Al6AsSb5 (Cm)

Al6AsSb5 was derived from In6AsSb5 (Cm; itself made from InSb by substitution) by replacing In by Al.

Structure relaxed by r2SCAN in the program VASP. Also run on that structure: the hybrid PBE0 (VASP). Relaxed separately: PBEsol (VASP) and the machine-learned potential PET-MAD-S 1.6.

Computing times, on virtual CPUs of a shared server
Method | k-points | One run
r2SCAN (VASP) | 6×3×6 | not given
r2SCAN (GPAW) | 6×3×6 | 33 min on 8 CPUs
PBEsol (VASP) | 6×3×6 | not given
rSCAN (VASP) | 6×3×6 | not given
PBE0 (VASP) | 3×2×3 | not given
PET-MAD-S 1.6 | n/a | under 1 s on 1 CPU
One run is the wall time to compute the 12-atom cell from scratch, at fixed geometry with those k-points, plus any analysis of its bands, orbitals and charges, which differs between methods.

The crystal is monoclinic (Cm). Its primitive cell in extended XYZ format, in Å:
12
Lattice="0 4.3159 0 -1.9814 0 8.4062 9.3822 -2.158 -0.007" pbc="T T T"
As 3.943 0 3.147
Al 9.336 2.158 0.008
Al -0.945 0 4.186
Al 2.626 2.158 2.829
Al 5.809 0 1.49
Al 1.465 2.158 7.012
Al 4.894 0 5.469
Sb 2.969 0 7.355
Sb 6.408 2.158 5.903
Sb 0.567 2.158 4.524
Sb 7.335 2.158 1.771
Sb 1.483 2.158 0.397

Property | r2SCAN | PBE0 | PBEsol | PET-MAD-S 1.6
Band gap (eV) | 1.23 | 2.20 | 0.81 | n/a
Formation energy (eV/atom) | −0.300 | n/a | −0.148 | −0.305
Volume per atom (Å³) | 28.36 | n/a | 28.20 | 28.36
Bulk modulus (GPa) | n/a | n/a | n/a | 53
Harmonic-mean electron mass (m_e) | 0.178 | n/a | 0.129 | n/a
Harmonic-mean hole mass (m_e) | 0.22 | n/a | 0.19 | n/a

In r2SCAN the gap is direct; the valence edge is mainly Sb p; the conduction edge is mainly Al s and As s.

At 0 K, PET-MAD-S 1.6 finds no imaginary vibration in a supercell of 24 atoms.